Relaxed structures: SrCaRu2O6

A uniaxial stress strained SrCaRu2O6 along [100]. Positive strain is tensile. The atoms and the rest of the lattice relaxed, so that the only stress is the imposed one.

SrCaRu2O6 (I-42m), unstable to distortion according to a learned potential, relaxed in r2SCAN (VASP):
{"group": "I-42m", "cell": {"a": 5.561, "c": 7.637}, "sites": [["Ca", "2b", 0, 0, 0.5], ["O", "4c", 0, 0.5, 0], ["O", "8i", 0.1915, 0.1915, 0.2611], ["Ru", "4d", 0, 0.5, 0.25], ["Sr", "2a", 0, 0, 0]]}

SrCaRu2O6 (I-42m), -2% uniaxial strain along [100], relaxed in r2SCAN (VASP):
{"group": "I222", "cell": {"a": 5.45, "b": 5.602, "c": 7.681}, "sites": [["Ca", "2c", 0, 0, 0.5], ["O", "2b", 0, 0.5, 0.5], ["O", "2d", 0, 0.5, 0], ["O", "8k", 0.1891, 0.1921, 0.261], ["Ru", "4j", 0, 0.5, 0.25], ["Sr", "2a", 0, 0, 0]]}

SrCaRu2O6 (I-42m), -2% uniaxial strain along [100], relaxed in LDA (VASP):
{"group": "I222", "cell": {"a": 5.343, "b": 5.5, "c": 7.628}, "sites": [["Ca", "2c", 0, 0, 0.5], ["O", "2b", 0, 0.5, 0.5], ["O", "2d", 0, 0.5, 0], ["O", "8k", 0.1861, 0.1896, 0.2617], ["Ru", "4j", 0, 0.5, 0.25], ["Sr", "2a", 0, 0, 0]]}

SrCaRu2O6 (I-42m), -1% uniaxial strain along [100], relaxed in r2SCAN (VASP):
{"group": "I222", "cell": {"a": 5.506, "b": 5.583, "c": 7.658}, "sites": [["Ca", "2c", 0, 0, 0.5], ["O", "2b", 0, 0.5, 0.5], ["O", "2d", 0, 0.5, 0], ["O", "8k", 0.1903, 0.1918, 0.2611], ["Ru", "4j", 0, 0.5, 0.25], ["Sr", "2a", 0, 0, 0]]}

SrCaRu2O6 (I-42m), -1% uniaxial strain along [100], relaxed in LDA (VASP):
{"group": "I222", "cell": {"a": 5.397, "b": 5.477, "c": 7.607}, "sites": [["Ca", "2c", 0, 0, 0.5], ["O", "2b", 0, 0.5, 0.5], ["O", "2d", 0, 0.5, 0], ["O", "8k", 0.1875, 0.1893, 0.2618], ["Ru", "4j", 0, 0.5, 0.25], ["Sr", "2a", 0, 0, 0]]}

SrCaRu2O6 (I-42m), +1% uniaxial strain along [100], relaxed in r2SCAN (VASP):
{"group": "I222", "cell": {"a": 5.54, "b": 5.617, "c": 7.619}, "sites": [["Ca", "2c", 0, 0, 0.5], ["O", "2b", 0, 0.5, 0.5], ["O", "2d", 0, 0.5, 0], ["O", "8k", 0.1912, 0.1926, 0.7389], ["Ru", "4j", 0, 0.5, 0.25], ["Sr", "2a", 0, 0, 0]]}

SrCaRu2O6 (I-42m), +1% uniaxial strain along [100], relaxed in LDA (VASP):
{"group": "I222", "cell": {"a": 5.428, "b": 5.507, "c": 7.57}, "sites": [["Ca", "2c", 0, 0, 0.5], ["O", "2b", 0, 0.5, 0.5], ["O", "2d", 0, 0.5, 0], ["O", "8k", 0.1884, 0.1901, 0.7381], ["Ru", "4j", 0, 0.5, 0.25], ["Sr", "2a", 0, 0, 0]]}

SrCaRu2O6 (I-42m), +2% uniaxial strain along [100], relaxed in r2SCAN (VASP):
{"group": "I222", "cell": {"a": 5.518, "b": 5.672, "c": 7.601}, "sites": [["Ca", "2c", 0, 0, 0.5], ["O", "2b", 0, 0.5, 0.5], ["O", "2d", 0, 0.5, 0], ["O", "8k", 0.1907, 0.1936, 0.7388], ["Ru", "4j", 0, 0.5, 0.25], ["Sr", "2a", 0, 0, 0]]}

SrCaRu2O6 (I-42m), +2% uniaxial strain along [100], relaxed in LDA (VASP):
{"group": "I222", "cell": {"a": 5.402, "b": 5.561, "c": 7.554}, "sites": [["Ca", "2c", 0, 0, 0.5], ["O", "2b", 0, 0.5, 0.5], ["O", "2d", 0, 0.5, 0], ["O", "8k", 0.1878, 0.1912, 0.7381], ["Ru", "4j", 0, 0.5, 0.25], ["Sr", "2a", 0, 0, 0]]}

SrCaRu2O6 (I-42m), +2% uniaxial strain along [100], other dimensions held, relaxed in r2SCAN (VASP):
{"group": "I222", "cell": {"a": 5.561, "b": 5.672, "c": 7.637}, "sites": [["Ca", "2c", 0, 0, 0.5], ["O", "2b", 0, 0.5, 0.5], ["O", "2d", 0, 0.5, 0], ["O", "8k", 0.1913, 0.1933, 0.7389], ["Ru", "4j", 0, 0.5, 0.25], ["Sr", "2a", 0, 0, 0]]}

SrCaRu2O6 (I-42m), +2% uniaxial strain along [100], other dimensions held, relaxed in LDA (VASP):
{"group": "I222", "cell": {"a": 5.452, "b": 5.561, "c": 7.587}, "sites": [["Ca", "2c", 0, 0, 0.5], ["O", "2b", 0, 0.5, 0.5], ["O", "2d", 0, 0.5, 0], ["O", "8k", 0.1887, 0.191, 0.7381], ["Ru", "4j", 0, 0.5, 0.25], ["Sr", "2a", 0, 0, 0]]}
